Relaxed structures: In3AlN3P

In In3AlN3P, every In atom was replaced by Ga or Sb. Each began in the structure of In3AlN3P, and the atoms and the lattice relaxed within its symmetry.

In3AlN3P (P3m1), relaxed in r2SCAN+SOC (our DFT code):
{"group": "P3m1", "cell": {"a": 3.558, "c": 11.94}, "sites": [["Al", "1a", 0, 0, 0.2672], ["In", "1a", 0, 0, 0.721], ["In", "1c", "2/3", "1/3", 0.0438], ["In", "1c", "2/3", "1/3", 0.4808], ["N", "1a", 0, 0, 0.4228], ["N", "1c", "2/3", "1/3", 0.2264], ["N", "1c", "2/3", "1/3", 0.6626], ["P", "1a", 0, 0, 0.9354]]}

In3AlN3P (P3m1), relaxed in LDA (CP2K):
{"group": "P3m1", "cell": {"a": 3.523, "c": 11.885}, "sites": [["Al", "1a", 0, 0, 0.2667], ["In", "1a", 0, 0, 0.7215], ["In", "1c", "2/3", "1/3", 0.0444], ["In", "1c", "2/3", "1/3", 0.4811], ["N", "1a", 0, 0, 0.4224], ["N", "1c", "2/3", "1/3", 0.2264], ["N", "1c", "2/3", "1/3", 0.6627], ["P", "1a", 0, 0, 0.9348]]}

Ga3AlN3P (P3m1), relaxed in r2SCAN (our DFT code):
{"group": "P3m1", "cell": {"a": 3.315, "c": 10.968}, "sites": [["Al", "1a", 0, 0, 0.262], ["Ga", "1a", 0, 0, 0.7211], ["Ga", "1c", "2/3", "1/3", 0.0358], ["Ga", "1c", "2/3", "1/3", 0.4887], ["N", "1a", 0, 0, 0.4344], ["N", "1c", "2/3", "1/3", 0.2145], ["N", "1c", "2/3", "1/3", 0.6675], ["P", "1a", 0, 0, 0.936]]}

Ga3AlN3P (P3m1), relaxed in r2SCAN+SOC (our DFT code):
{"group": "P3m1", "cell": {"a": 3.315, "c": 10.968}, "sites": [["Al", "1a", 0, 0, 0.262], ["Ga", "1a", 0, 0, 0.7211], ["Ga", "1c", "2/3", "1/3", 0.0358], ["Ga", "1c", "2/3", "1/3", 0.4888], ["N", "1a", 0, 0, 0.4344], ["N", "1c", "2/3", "1/3", 0.2145], ["N", "1c", "2/3", "1/3", 0.6675], ["P", "1a", 0, 0, 0.936]]}

Ga3AlN3P (P3m1), relaxed in LDA (CP2K):
{"group": "P3m1", "cell": {"a": 3.289, "c": 10.932}, "sites": [["Al", "1a", 0, 0, 0.2622], ["Ga", "1a", 0, 0, 0.7211], ["Ga", "1c", "2/3", "1/3", 0.0364], ["Ga", "1c", "2/3", "1/3", 0.4886], ["N", "1a", 0, 0, 0.4341], ["N", "1c", "2/3", "1/3", 0.2149], ["N", "1c", "2/3", "1/3", 0.6675], ["P", "1a", 0, 0, 0.9353]]}

Sb3AlN3P (P3m1), unstable to distortion according to a learned potential, relaxed in PBEsol (our DFT code) (doubtful: two programs disagree under PBEsol):
{"group": "P3m1", "cell": {"a": 3.298, "c": 16.417}, "sites": [["Al", "1a", 0, 0, 0.2691], ["N", "1a", 0, 0, 0.3928], ["N", "1c", "2/3", "1/3", 0.2558], ["N", "1c", "2/3", "1/3", 0.661], ["P", "1a", 0, 0, 0.9524], ["Sb", "1a", 0, 0, 0.722], ["Sb", "1c", "2/3", "1/3", 0.052], ["Sb", "1c", "2/3", "1/3", 0.4549]]}

Sb3AlN3P (P3m1), unstable to distortion according to a learned potential, relaxed in r2SCAN+SOC (our DFT code):
{"group": "P3m1", "cell": {"a": 3.33, "c": 17.452}, "sites": [["Al", "1a", 0, 0, 0.2754], ["N", "1a", 0, 0, 0.392], ["N", "1c", "2/3", "1/3", 0.2657], ["N", "1c", "2/3", "1/3", 0.6602], ["P", "1a", 0, 0, 0.9571], ["Sb", "1a", 0, 0, 0.7155], ["Sb", "1c", "2/3", "1/3", 0.0468], ["Sb", "1c", "2/3", "1/3", 0.4472]]}

Sb3AlN3P (P3m1), held on the lattice of In3AlN3P, relaxed in r2SCAN (our DFT code):
{"group": "P3m1", "cell": {"a": 3.558, "c": 11.942}, "sites": [["Al", "1a", 0, 0, 0.2696], ["N", "1a", 0, 0, 0.4342], ["N", "1c", "2/3", "1/3", 0.2768], ["N", "1c", "2/3", "1/3", 0.6323], ["P", "1a", 0, 0, 0.924], ["Sb", "1a", 0, 0, 0.7122], ["Sb", "1c", "2/3", "1/3", 0.0492], ["Sb", "1c", "2/3", "1/3", 0.4617]]}

Sb3AlN3P (P3m1), held on the lattice of In3AlN3P, relaxed in PBEsol (our DFT code):
{"group": "P3m1", "cell": {"a": 3.543, "c": 11.936}, "sites": [["Al", "1a", 0, 0, 0.268], ["N", "1a", 0, 0, 0.4335], ["N", "1c", "2/3", "1/3", 0.2731], ["N", "1c", "2/3", "1/3", 0.6354], ["P", "1a", 0, 0, 0.9241], ["Sb", "1a", 0, 0, 0.7124], ["Sb", "1c", "2/3", "1/3", 0.0513], ["Sb", "1c", "2/3", "1/3", 0.4623]]}

Sb3AlN3P (P3m1), held on the lattice of In3AlN3P, relaxed in r2SCAN+SOC (our DFT code):
{"group": "P3m1", "cell": {"a": 3.558, "c": 11.94}, "sites": [["Al", "1a", 0, 0, 0.2696], ["N", "1a", 0, 0, 0.4341], ["N", "1c", "2/3", "1/3", 0.2769], ["N", "1c", "2/3", "1/3", 0.6321], ["P", "1a", 0, 0, 0.924], ["Sb", "1a", 0, 0, 0.7124], ["Sb", "1c", "2/3", "1/3", 0.0492], ["Sb", "1c", "2/3", "1/3", 0.4617]]}
